Relaxed structures: TiPdSi

In TiPdSi, one Si atom in 16 was replaced by Ga or As. All runs used one cell of 48 atoms, in which the atoms and the lattice relaxed.

TiPdSi (Pnma), relaxed in r2SCAN+D3(BJ)-ATM:
{"group": "Pnma", "cell": {"a": 6.312, "b": 3.755, "c": 7.371}, "sites": [["Pd", "4c", 0.1455, 0.25, 0.5623], ["Si", "4c", 0.2453, 0.75, 0.374], ["Ti", "4c", 0.0295, 0.25, 0.1763]]}

Ga substituting for Si in TiPdSi (Pnma), 1 in 16, relaxed in r2SCAN:
48
Lattice="-6.3404 0 -7.4135 6.3339 0 -7.408 6.3371 -7.5359 0.0028" pbc="T T T"
Si 1.611 -2.827 -13.89
Ti -0.189 -0.941 -13.516
Ti 2.979 -4.706 -12.422
Si 4.787 -6.594 -12.048
Pd 7.261 -6.594 -11.576
Pd 0.923 -2.819 -11.581
Pd 5.409 -4.711 -10.655
Pd -0.928 -0.941 -10.658
Si 1.541 -4.705 -10.186
Si 7.882 -4.712 -10.174
Si 1.545 -0.94 -10.177
Ti 3.354 -6.594 -9.815
Ti 9.687 -6.594 -9.773
Ti 3.35 -2.825 -9.807
Ti 6.523 -6.594 -8.712
Ti 0.183 -2.817 -8.712
Ti 6.52 -2.835 -8.709
Si -1.622 -0.946 -8.351
Si 4.715 -4.706 -8.348
Si 4.72 -0.944 -8.332
Pd 2.234 -4.7 -7.883
Pd 8.581 -4.714 -7.865
Pd -4.104 -0.951 -7.886
Pd 2.243 -0.938 -7.868
Pd 4.069 -6.594 -7.008
Pd 10.427 -6.594 -6.937
Pd -2.249 -2.825 -6.948
Pd 4.089 -2.827 -6.945
Si 1.627 -6.594 -6.479
Si 7.942 -6.594 -6.466
Si 1.614 -2.825 -6.48
Ti -0.186 -4.711 -6.105
Ti 6.15 -4.697 -6.108
Ti -0.188 -0.955 -6.11
Ti 2.959 -4.687 -5.019
Ti -3.378 -0.965 -5.022
Ti 2.983 -0.946 -5.012
Ga 4.757 -6.594 -4.642
Si -1.549 -2.821 -4.639
Si 4.788 -2.831 -4.636
Pd 7.293 -6.594 -4.152
Pd 0.926 -2.832 -4.171
Pd 5.424 -4.677 -3.212
Pd -0.913 -0.975 -3.215
Si 1.544 -0.947 -2.775
Ti 3.354 -2.827 -2.397
Ti 6.524 -6.594 -1.304
Si 4.724 -4.708 -0.921

Ga substituting for Si in TiPdSi (Pnma), 1 in 16, relaxed in PBEsol:
48
Lattice="-6.2884 0 -7.3799 6.281 0 -7.3736 6.2847 -7.5049 0.0031" pbc="T T T"
Si 1.594 -2.816 -13.826
Ti -0.192 -0.937 -13.451
Ti 2.951 -4.687 -12.368
Si 4.745 -6.567 -11.994
Pd 7.204 -6.567 -11.518
Pd 0.917 -2.808 -11.524
Pd 5.362 -4.692 -10.611
Pd -0.923 -0.937 -10.614
Si 1.529 -4.686 -10.138
Si 7.819 -4.692 -10.126
Si 1.535 -0.936 -10.129
Ti 3.328 -6.567 -9.766
Ti 3.326 -2.813 -9.759
Ti 9.611 -6.567 -9.724
Ti 6.472 -6.567 -8.675
Ti 0.184 -2.805 -8.675
Ti 6.469 -2.823 -8.672
Si 4.678 -4.686 -8.311
Si -1.607 -0.943 -8.314
Si 4.683 -0.941 -8.295
Pd 2.212 -4.681 -7.842
Pd 8.506 -4.695 -7.825
Pd -4.072 -0.947 -7.845
Pd 2.222 -0.934 -7.828
Pd 4.037 -6.567 -6.979
Pd 10.343 -6.567 -6.909
Pd -2.228 -2.813 -6.92
Pd 4.056 -2.815 -6.917
Si 1.61 -6.567 -6.448
Si 7.874 -6.567 -6.435
Si 1.598 -2.812 -6.449
Ti -0.188 -4.692 -6.075
Ti 6.094 -4.68 -6.076
Ti -0.191 -0.948 -6.079
Ti 2.932 -4.667 -4.999
Ti -3.353 -0.962 -5.002
Ti 2.955 -0.942 -4.991
Ga 4.71 -6.567 -4.622
Si -1.537 -2.809 -4.619
Si 4.747 -2.819 -4.616
Pd 7.232 -6.567 -4.128
Pd 0.921 -2.82 -4.147
Pd 5.376 -4.66 -3.203
Pd -0.909 -0.969 -3.206
Si 1.533 -0.943 -2.761
Ti 3.329 -2.816 -2.382
Ti 6.474 -6.567 -1.3
Si 4.686 -4.688 -0.918

Ga substituting for Si in TiPdSi (Pnma), 1 in 16, relaxed in r2SCAN+D3(BJ)-ATM:
48
Lattice="-6.3179 0 -7.395 6.3112 0 -7.3893 6.3145 -7.5115 0.0028" pbc="T T T"
Si 1.604 -2.818 -13.855
Ti -0.189 -0.938 -13.482
Ti 2.968 -4.691 -12.391
Si 4.769 -6.573 -12.019
Pd 0.92 -2.811 -11.552
Pd 7.236 -6.573 -11.547
Pd 5.389 -4.696 -10.628
Pd -0.925 -0.938 -10.631
Si 1.536 -4.69 -10.16
Si 1.541 -0.937 -10.151
Si 7.856 -4.696 -10.148
Ti 3.342 -6.573 -9.79
Ti 3.339 -2.816 -9.782
Ti 9.654 -6.573 -9.749
Ti 6.501 -6.573 -8.69
Ti 0.183 -2.808 -8.69
Ti 6.498 -2.826 -8.687
Si 4.7 -4.69 -8.328
Si -1.615 -0.943 -8.331
Si 4.705 -0.941 -8.312
Pd 2.225 -4.685 -7.863
Pd -4.089 -0.948 -7.866
Pd 8.549 -4.699 -7.845
Pd 2.235 -0.935 -7.848
Pd 4.055 -6.573 -6.991
Pd 10.39 -6.573 -6.92
Pd -2.24 -2.816 -6.93
Pd 4.074 -2.818 -6.928
Si 1.62 -6.573 -6.462
Si 1.607 -2.815 -6.463
Si 7.912 -6.573 -6.449
Ti -0.186 -4.696 -6.09
Ti 6.126 -4.683 -6.092
Ti -0.188 -0.951 -6.095
Ti 2.948 -4.672 -5.007
Ti -3.367 -0.962 -5.009
Ti 2.971 -0.942 -4.999
Ga 4.737 -6.573 -4.632
Si -1.545 -2.812 -4.628
Si 4.77 -2.822 -4.625
Pd 0.923 -2.823 -4.16
Pd 7.266 -6.573 -4.141
Pd 5.403 -4.663 -3.205
Pd -0.911 -0.97 -3.208
Si 1.539 -0.944 -2.768
Ti 3.342 -2.818 -2.39
Ti 6.502 -6.573 -1.3
Si 4.708 -4.692 -0.92

As substituting for Si in TiPdSi (Pnma), 1 in 16, relaxed in r2SCAN:
48
Lattice="-6.3483 0 -7.4017 6.3342 0 -7.3897 6.3413 -7.5464 0.006" pbc="T T T"
Si 1.591 -2.842 -13.863
Ti -0.2 -0.944 -13.483
Ti 2.973 -4.715 -12.395
Si 4.776 -6.603 -12.018
Pd 0.91 -2.833 -11.554
Pd 7.262 -6.603 -11.547
Pd 5.417 -4.718 -10.63
Pd -0.924 -0.942 -10.635
Si 1.558 -4.712 -10.154
Si 7.896 -4.716 -10.161
Si 1.555 -0.943 -10.167
Ti 3.346 -6.603 -9.79
Ti 9.688 -6.603 -9.758
Ti 3.349 -2.832 -9.787
Ti 6.53 -6.603 -8.698
Ti 0.179 -2.831 -8.703
Ti 6.52 -2.829 -8.697
Si 4.727 -4.704 -8.328
Si -1.614 -0.956 -8.334
Si 4.717 -0.938 -8.307
Pd 8.583 -4.721 -7.85
Pd -4.105 -0.956 -7.856
Pd 2.242 -0.939 -7.856
Pd 2.237 -4.704 -7.85
Pd 4.059 -6.603 -7.016
Pd 10.419 -6.603 -6.917
Pd -2.259 -2.831 -6.94
Pd 4.083 -2.828 -6.934
Si 1.602 -6.603 -6.464
Si 7.953 -6.603 -6.451
Si 1.598 -2.817 -6.467
Ti -0.193 -4.716 -6.088
Ti 6.148 -4.73 -6.089
Ti -0.193 -0.93 -6.095
Ti 2.963 -4.67 -5.013
Ti -3.378 -0.99 -5.019
Ti 2.98 -0.945 -4.999
As 4.713 -6.603 -4.65
Si -1.556 -2.833 -4.634
Si 4.785 -2.827 -4.628
Pd 0.917 -2.827 -4.158
Pd 7.289 -6.603 -4.131
Pd 5.437 -4.69 -3.196
Pd -0.904 -0.97 -3.202
Si 1.565 -0.948 -2.758
Ti 3.356 -2.828 -2.391
Ti 6.53 -6.603 -1.279
Si 4.724 -4.722 -0.911

As substituting for Si in TiPdSi (Pnma), 1 in 16, relaxed in PBEsol:
48
Lattice="-6.2906 0 -7.3674 6.2768 0 -7.3557 6.2837 -7.5183 0.0058" pbc="T T T"
Si 1.575 -2.831 -13.797
Ti -0.201 -0.94 -13.417
Ti 2.943 -4.698 -12.341
Si 4.732 -6.578 -11.964
Pd 7.201 -6.578 -11.489
Pd 0.904 -2.823 -11.495
Pd 5.366 -4.701 -10.585
Pd -0.918 -0.938 -10.591
Si 1.546 -4.695 -10.107
Si 7.827 -4.699 -10.113
Si 1.543 -0.94 -10.119
Ti 3.319 -6.578 -9.742
Ti 9.605 -6.578 -9.715
Ti 3.322 -2.821 -9.739
Ti 6.472 -6.578 -8.661
Ti 0.181 -2.82 -8.666
Ti 6.465 -2.818 -8.66
Si 4.684 -4.687 -8.291
Si -1.599 -0.952 -8.297
Si 4.676 -0.935 -8.27
Pd 2.214 -4.688 -7.809
Pd 8.501 -4.703 -7.809
Pd -4.07 -0.951 -7.814
Pd 2.218 -0.936 -7.815
Pd 4.027 -6.578 -6.981
Pd 10.329 -6.578 -6.891
Pd -2.235 -2.821 -6.912
Pd 4.049 -2.818 -6.907
Si 1.586 -6.578 -6.434
Si 7.88 -6.578 -6.42
Si 1.582 -2.807 -6.435
Ti -0.194 -4.698 -6.056
Ti 6.086 -4.714 -6.056
Ti -0.198 -0.925 -6.061
Ti 2.937 -4.657 -4.992
Ti -3.347 -0.981 -4.997
Ti 2.95 -0.941 -4.979
As 4.674 -6.578 -4.627
Si -1.543 -2.823 -4.614
Si 4.74 -2.816 -4.608
Pd 7.221 -6.578 -4.109
Pd 0.911 -2.816 -4.134
Pd 5.382 -4.675 -3.189
Pd -0.902 -0.964 -3.195
Si 1.553 -0.944 -2.745
Ti 3.329 -2.818 -2.377
Ti 6.474 -6.578 -1.28
Si 4.683 -4.704 -0.909

As substituting for Si in TiPdSi (Pnma), 1 in 16, relaxed in r2SCAN+D3(BJ)-ATM:
48
Lattice="-6.3256 0 -7.3827 6.3115 0 -7.3707 6.3185 -7.5221 0.006" pbc="T T T"
Si 1.584 -2.833 -13.826
Ti -0.2 -0.941 -13.449
Ti 2.961 -4.7 -12.362
Si 4.758 -6.582 -11.988
Pd 7.237 -6.582 -11.517
Pd 0.907 -2.824 -11.524
Pd 5.398 -4.703 -10.602
Pd -0.921 -0.939 -10.608
Si 1.554 -4.697 -10.127
Si 7.869 -4.701 -10.134
Si 1.551 -0.94 -10.14
Ti 3.335 -6.582 -9.765
Ti 3.338 -2.823 -9.762
Ti 9.655 -6.582 -9.733
Ti 6.507 -6.582 -8.676
Ti 0.179 -2.822 -8.68
Ti 6.498 -2.82 -8.674
Si 4.711 -4.689 -8.307
Si -1.607 -0.953 -8.313
Si 4.702 -0.935 -8.287
Pd 2.228 -4.689 -7.829
Pd 8.552 -4.706 -7.83
Pd -4.09 -0.953 -7.835
Pd 2.233 -0.936 -7.836
Pd 4.045 -6.582 -6.997
Pd 10.382 -6.582 -6.899
Pd -2.25 -2.822 -6.922
Pd 4.068 -2.819 -6.916
Si 1.595 -6.582 -6.447
Si 7.923 -6.582 -6.434
Si 1.591 -2.808 -6.45
Ti -0.193 -4.701 -6.072
Ti 6.125 -4.714 -6.074
Ti -0.194 -0.927 -6.08
Ti 2.952 -4.656 -5
Ti -3.367 -0.986 -5.006
Ti 2.968 -0.942 -4.986
As 4.695 -6.582 -4.638
Si -1.551 -2.824 -4.623
Si 4.767 -2.818 -4.617
Pd 7.262 -6.582 -4.12
Pd 0.914 -2.817 -4.147
Pd 5.417 -4.675 -3.189
Pd -0.902 -0.966 -3.194
Si 1.561 -0.945 -2.751
Ti 3.345 -2.819 -2.385
Ti 6.508 -6.582 -1.276
Si 4.709 -4.707 -0.91
